Relaxed structures: Cr3Hf2Ta3C8

A uniaxial stress strained Cr3Hf2Ta3C8 along [001]. Positive strain is tensile. Indices refer to the conventional cell of the ordered crystal (P2/m). The atoms and the rest of the lattice relaxed, so that the only stress is the imposed one.

Cr3Hf2Ta3C8 (P2/m), +1.5% uniaxial strain along [001], spin-polarized, relaxed in PBEsol:
{"group": "P2/m", "cell": {"a": 5.35, "b": 3.108, "c": 10.164, "beta": 100.33}, "sites": [["C", "2m", 0.1156, 0, 0.8791], ["C", "2m", 0.374, 0, 0.61], ["C", "2n", 0.135, 0.5, 0.389], ["C", "2n", 0.3658, 0.5, 0.1252], ["Cr", "1b", 0, 0.5, 0], ["Cr", "1c", 0, 0, 0.5], ["Cr", "1h", 0.5, 0.5, 0.5], ["Hf", "2n", 0.2446, 0.5, 0.7414], ["Ta", "1d", 0.5, 0, 0], ["Ta", "2m", 0.2524, 0, 0.2571]]}

Cr3Hf2Ta3C8 (P2/m), +3% uniaxial strain along [001], spin-polarized, relaxed in PBEsol:
{"group": "P2/m", "cell": {"a": 5.337, "b": 3.095, "c": 10.314, "beta": 100.5}, "sites": [["C", "2m", 0.1157, 0, 0.8789], ["C", "2m", 0.3738, 0, 0.6101], ["C", "2n", 0.1353, 0.5, 0.3886], ["C", "2n", 0.3659, 0.5, 0.1251], ["Cr", "1b", 0, 0.5, 0], ["Cr", "1c", 0, 0, 0.5], ["Cr", "1h", 0.5, 0.5, 0.5], ["Hf", "2n", 0.2449, 0.5, 0.7416], ["Ta", "1d", 0.5, 0, 0], ["Ta", "2m", 0.2525, 0, 0.2564]]}

Cr3Hf2Ta3C8 (P2/m), +4.5% uniaxial strain along [001], spin-polarized, relaxed in PBEsol:
{"group": "P2/m", "cell": {"a": 5.327, "b": 3.083, "c": 10.465, "beta": 100.71}, "sites": [["C", "2m", 0.1159, 0, 0.8787], ["C", "2m", 0.3735, 0, 0.6103], ["C", "2n", 0.1357, 0.5, 0.3883], ["C", "2n", 0.366, 0.5, 0.125], ["Cr", "1b", 0, 0.5, 0], ["Cr", "1c", 0, 0, 0.5], ["Cr", "1h", 0.5, 0.5, 0.5], ["Hf", "2n", 0.245, 0.5, 0.7417], ["Ta", "1d", 0.5, 0, 0], ["Ta", "2m", 0.2527, 0, 0.2557]]}

Cr3Hf2Ta3C8 (P2/m), +4.5% uniaxial strain along [001], other dimensions held, spin-polarized, relaxed in PBEsol:
{"group": "P2/m", "cell": {"a": 5.371, "b": 3.121, "c": 10.465, "beta": 100.63}, "sites": [["C", "2m", 0.1164, 0, 0.8784], ["C", "2m", 0.3743, 0, 0.6109], ["C", "2n", 0.1359, 0.5, 0.3876], ["C", "2n", 0.3663, 0.5, 0.125], ["Cr", "1b", 0, 0.5, 0], ["Cr", "1c", 0, 0, 0.5], ["Cr", "1h", 0.5, 0.5, 0.5], ["Hf", "2n", 0.2449, 0.5, 0.7415], ["Ta", "1d", 0.5, 0, 0], ["Ta", "2m", 0.2525, 0, 0.2557]]}
